Relaxed structures: InGaO2

Sheets with different numbers of (0001) layers were taken from layered InGaO2, stacked as in the bulk. Indices refer to the conventional cell of the ordered crystal (R3m). Each sheet stands free in vacuum, and its atoms and in-plane lattice relaxed.

InGaO2 (R3m), relaxed in LDA (GPAW):
{"group": "R3m", "cell": {"a": 3.23, "c": 18.835}, "sites": [["Ga", "3a", 0, 0, 0.0731], ["In", "3a", 0, 0, 0.9345], ["O", "3a", 0, 0, 0.5541], ["O", "3a", 0, 0, 0.7723]]}

A sheet of InGaO2 (R3m), 1 layer, relaxed in PBE+D3(BJ) (VASP):
4
Lattice="3.2606 0 0 -1.6303 2.8237 0 0 0 17.1956" pbc="T T F"
O 0 1.882 6.494
In 0 0 7.412
Ga 0 0 10.08
O 0 1.882 10.738

A sheet of InGaO2 (R3m), 1 layer, relaxed in LDA (CP2K):
4
Lattice="3.2119 0 0 -1.606 2.7816 0 0 0 17.1956" pbc="T T F"
O 0 1.854 6.528
In 0 0 7.442
Ga 0 0 10.057
O 0 1.854 10.697

A sheet of InGaO2 (R3m), 2 layers, relaxed in PBE+D3(BJ) (VASP):
8
Lattice="3.2691 0 0 -1.6346 2.8311 0 0 0 23.7498" pbc="T T F"
O 0 1.887 6.485
In 0 0 7.398
Ga 0 0 10.063
O 0 1.887 10.699
O 1.635 0.944 13.079
In 0 1.887 13.985
Ga 0 1.887 16.653
O 1.635 0.944 17.303

A sheet of InGaO2 (R3m), 2 layers, relaxed in LDA (CP2K):
8
Lattice="3.2255 0 0 -1.6128 2.7934 0 0 0 23.7498" pbc="T T F"
O 0 1.862 6.649
In 0 0 7.554
Ga 0 0 10.171
O 0 1.862 10.791
O 1.613 0.931 12.981
In 0 1.862 13.884
Ga 0 1.862 16.504
O 1.613 0.931 17.131

A sheet of InGaO2 (R3m), 3 layers, relaxed in PBE+D3(BJ) (VASP):
12
Lattice="3.2704 0 0 -1.6352 2.8322 0 0 0 30.304" pbc="T T F"
O 0 1.888 6.469
In 0 0 7.381
Ga 0 0 10.052
O 0 1.888 10.679
O 1.635 0.944 13.063
In 0 1.888 13.975
Ga 0 1.888 16.641
O 1.635 0.944 17.266
O 0 0 19.645
In 1.635 0.944 20.556
Ga 1.635 0.944 23.224
O 0 0 23.871

A sheet of InGaO2 (R3m), 3 layers, relaxed in LDA (CP2K):
12
Lattice="3.2298 0 0 -1.6149 2.7971 0 0 0 30.304" pbc="T T F"
O 0 1.865 6.775
In 0 0 7.677
Ga 0 0 10.296
O 0 1.865 10.906
O 1.615 0.932 13.095
In 0 1.865 14
Ga 0 1.865 16.62
O 1.615 0.932 17.226
O 0 0 19.412
In 1.615 0.932 20.316
Ga 1.615 0.932 22.937
O 0 0 23.561

A sheet of InGaO2 (R3m), 4 layers, relaxed in PBE+D3(BJ) (VASP):
16
Lattice="3.2707 0 0 -1.6354 2.8325 0 0 0 36.8583" pbc="T T F"
O 0 1.888 6.477
In 0 0 7.388
Ga 0 0 10.064
O 0 1.888 10.681
O 1.635 0.944 13.059
In 0 1.888 13.977
Ga 0 1.888 16.642
O 1.635 0.944 17.258
O 0 0 19.618
In 1.635 0.944 20.536
Ga 1.635 0.944 23.2
O 0 0 23.82
O 0 1.888 26.19
In 0 0 27.102
Ga 0 0 29.77
O 0 1.888 30.415

A sheet of InGaO2 (R3m), 4 layers, relaxed in LDA (GPAW):
16
Lattice="3.2254 0 0 -1.6127 2.7932 0 0 0 36.8583" pbc="T T F"
O 0 1.862 6.93
In 0 0 7.805
Ga 0 0 10.416
O 0 1.862 11.053
O 1.613 0.931 13.236
In 0 1.862 14.112
Ga 0 1.862 16.722
O 1.613 0.931 17.356
O 0 0 19.544
In 1.613 0.931 20.42
Ga 1.613 0.931 23.031
O 0 0 23.666
O 0 1.862 25.854
In 0 0 26.728
Ga 0 0 29.338
O 0 1.862 29.985
